Crystal record: HfPd2NiGe2 (P-4m2)

HfPd2NiGe2 was built from ZrPd2NiGe2 (P-4m2; itself made from PdNiGe by substitution) by replacing Zr by Hf.

We optimised the atoms and lattice with plane-wave r2SCAN in VASP, keeping the symmetry. We then ran AM05 (VASP) on the result. For comparison we relaxed it with PBEsol (GPAW) and the machine-learned potential SevenNet-l3i5.

Computing times, on virtual CPUs of a shared AMD EPYC server
Method | k-points | One run
r2SCAN (VASP) | 10×10×6 | not given
r2SCAN (GPAW) | 10×10×6 | 5 min on 8 CPUs
PBEsol (GPAW) | 10×10×6 | 1.8 min on 6 CPUs
AM05 (VASP) | 10×10×6 | not given
OFR2 (VASP) | 10×10×6 | not given
SevenNet-l3i5 | n/a | under 1 s on 1 CPU
One run is the wall time to compute the 6-atom cell from scratch, at fixed geometry with those k-points, plus any analysis of its bands, orbitals and charges, which differs between methods.

A machine-learned potential finds that this structure, once disturbed, distorts and gains at least 72 meV per atom. The properties listed below are for a state with no moment on Ni. The density of states is a broadened average over interpolated bands, and can be 20% or more from the value at the Fermi level itself.

The crystal is tetragonal, P-4m2 (No. 115), with a = 3.811 Å, c = 6.647 Å. Its sites are Ni 1b (1/2, 1/2, 0); Ge 2g (1/2, 0, 0.308); Hf 1a (0, 0, 0); Pd 2g (0, 1/2, 0.307).

Formation energy (eV/atom): r2SCAN gives −0.325, PBEsol gives −0.374, SevenNet-l3i5 gives −0.512
Volume per atom (Å³): r2SCAN gives 16.09, PBEsol gives 15.88, SevenNet-l3i5 gives 15.89
Density of states at E_F (states/eV per atom): r2SCAN gives 0.61, PBEsol gives 0.63, AM05 gives 0.67

It has no band gap in r2SCAN.

At 0 K, SevenNet-l3i5 finds it unstable against strain.